Crystal record: Mo4Re (C2/m)

The starting structure is that of Mo (Im-3m), with 1/5 of the Mo replaced by Re in one ordered arrangement.

Method
We optimised the atoms and lattice with plane-wave PBEsol in GPAW, keeping the symmetry. For comparison we relaxed it with the machine-learned potential MACE-MPA-0.

Computing times, on virtual CPUs of a shared server
Method | k-points | Work | Runs | Total CPU time
PBEsol (GPAW) | 7×12×1 or 9×9×14 | 4 cells of 5 to 15 atoms, relaxed | 20 | 21 h
MACE-MPA-0 | n/a | 4 cells of 5 to 15 atoms, relaxed, some with phonons and elastic constants | 58 | 2.5 min
This crystal was computed as one of a series. A total includes any relaxation, mostly from another method's geometry, and further runs for band edges, spin states, other properties or references, whose cells and meshes can differ.

The density of states is a broadened average over interpolated bands, and can be 20% or more from the value at the Fermi level itself.

Structure
Monoclinic, C2/m (No. 12), with a = 12.843 Å, b = 4.406 Å, c = 2.706 Å, β = 98.0°
Mo 4i (0.3001, 0, 0.196), 4i (0.0992, 0, 0.407)
Re 2b (0, 1/2, 0)

Properties
Formation energy (eV/atom): PBEsol gives 0.033, MACE-MPA-0 gives 0.029
Volume per atom (Å³): PBEsol gives 15.16, MACE-MPA-0 gives 15.50
Bulk modulus (GPa): MACE-MPA-0 gives 309
Density of states at E_F (states/eV per atom): PBEsol gives 0.83

It has no band gap in PBEsol, and the states at the Fermi level are mainly Mo d and Re d.

Stability
At 0 K, MACE-MPA-0 finds no imaginary vibration in a supercell of 80 atoms. In PBEsol it is unstable against its elements.